Orthorhombic RuPdPtNi from first principles

RuPdPtNi was modelled from FeCoPtNi (Pmmm; itself made from Ni3Fe by substitution) by replacing Fe by Ru, then replacing Co by Pd.

Method
The geometry is from PBEsol (Quantum ESPRESSO, 45 Ry cutoff) under symmetry constraints. Values from the machine-learned potential SevenNet-0 follow a separate relaxation.

Computing times, on virtual CPUs of a shared server
Method | k-points | One run
PBEsol (Quantum ESPRESSO) | 11×11×11 | 67 s on 8 CPUs
SevenNet-0 | n/a | under 1 s on 1 CPU
One run is the wall time to compute the 4-atom cell from scratch, at fixed geometry with those k-points, plus any analysis of its bands, orbitals and charges, which differs between methods.

The density of states is a broadened average over interpolated bands, and can be 20% or more from the value at the Fermi level itself. The properties listed below are for a state with no moment on Ni. The Fermi velocity is from interpolated bands, which at times puts it 10 to 20% too low.

Structure
The crystal is orthorhombic (Pmmm). Its primitive cell in extended XYZ format, in Å:
4
Lattice="0 -3.7773 0 0 0 3.7655 -3.7632 0 0" pbc="T T T"
Ru 0 0 0
Pd -1.882 -1.889 0
Ni -1.882 0 1.883
Pt 0 -1.889 1.883

Properties
Property | PBEsol | SevenNet-0
Formation energy (eV/atom) | 0.141 | 0.125
Volume per atom (Å³) | 13.38 | 14.01
Bulk modulus (GPa) | n/a | 223
Density of states at E_F (states/eV per atom) | 1.52 | n/a
Mean Fermi velocity (10⁵ m/s) | 3.0 | n/a

It has no band gap in PBEsol, and the states at the Fermi level are mainly Ru d and Ni d.

Stability
At 0 K, SevenNet-0 finds it unstable, with imaginary vibration at the zone centre (down to 33i cm⁻¹). In PBEsol it is unstable against its elements.